Relaxed structures: HfZrSi2O8

In HfZrSi2O8, a fraction x of the Si atoms was replaced by Ge. Every composition used one cell of 12 atoms with 2 of these sites, and the atoms and the lattice relaxed.

HfZrSi2O8 (I-4m2), relaxed in LDA (GPAW):
{"group": "I-4m2", "cell": {"a": 6.541, "c": 5.943}, "sites": [["Hf", "2c", 0, 0.5, 0.25], ["O", "8i", 0, 0.1858, 0.3177], ["O", "8i", 0, 0.315, 0.9333], ["Si", "2b", 0, 0, 0.5], ["Si", "2d", 0, 0.5, 0.75], ["Zr", "2a", 0, 0, 0]]}

HfZrGe2O8 (I-4m2), relaxed in LDA (GPAW):
{"group": "I-4m2", "cell": {"a": 6.634, "c": 6.228}, "sites": [["Ge", "2b", 0, 0, 0.5], ["Ge", "2d", 0, 0.5, 0.75], ["Hf", "2c", 0, 0.5, 0.25], ["O", "8i", 0, 0.1883, 0.3031], ["O", "8i", 0, 0.3126, 0.9479], ["Zr", "2a", 0, 0, 0]]}
